Monoclinic Cs8S2TeSe from first principles

Cs8S2TeSe was derived from Cs4SSe (R-3m) by replacing 50% of the Se by Te in an ordered pattern.

Structure relaxed by r2SCAN in the program VASP. Also run on that structure: the hybrid HSE06 (VASP). Relaxed separately: PBEsol (VASP).

Computing times, on virtual CPUs of a shared Intel Xeon server
Method | k-points | One run
r2SCAN (VASP) | 5×3×5 | not given
r2SCAN (GPAW) | 5×3×5 | 14 min on 8 CPUs
PBEsol (VASP) | 5×3×5 | not given
r2SCAN+D3(BJ) (GPAW) | 5×3×5 | 11 min on 8 CPUs
mBEEF (VASP) | 5×3×5 | not given
B3PW91 (VASP) | 3×2×3 | not given
HSE06 (VASP) | 3×2×3 | not given
One run is the wall time to compute the 12-atom cell from scratch, at fixed geometry with those k-points, plus any analysis of its bands, orbitals and charges, which differs between methods.

Spin-orbit coupling is left out of the properties listed below, though the crystal holds Te. The formation energy's elemental references include the S8 molecule.

Property | r2SCAN | HSE06 | PBEsol
Band gap (eV) | 2.18 | 2.64 | 1.88
Formation energy (eV/atom) | −1.236 | n/a | −1.055
Volume per atom (Å³) | 50.10 | n/a | 47.44
Bulk modulus (GPa) | 13 | n/a | 14
Harmonic-mean electron mass (m_e) | 0.347 | n/a | 0.326
Shear modulus (GPa) | 5 | n/a | 5

In r2SCAN the gap is indirect; the valence edge is mainly Te p, Se p and S p. Local-orbital WC in the program PySCF disagrees on the harmonic-mean electron mass, giving 0.447 m_e.

At 0 K, PBEsol finds no imaginary vibration at the zone centre.

data_Cs8S2TeSe
_symmetry_space_group_name_H-M 'C2/m'
_symmetry_Int_Tables_number 12
_cell_length_a 19.812
_cell_length_b 5.957
_cell_length_c 10.341
_cell_angle_alpha 90
_cell_angle_beta 99.84
_cell_angle_gamma 90
loop_
_atom_site_label
_atom_site_fract_x
_atom_site_fract_y
_atom_site_fract_z
S1 0.2485 0 0.7464
Te1 0 0 0
Se1 0 0.5 0.5
Cs1 0.1966 0 0.0656
Cs2 0.309 0 0.4355
Cs3 0.0683 0 0.6785
Cs4 0.5709 0 0.202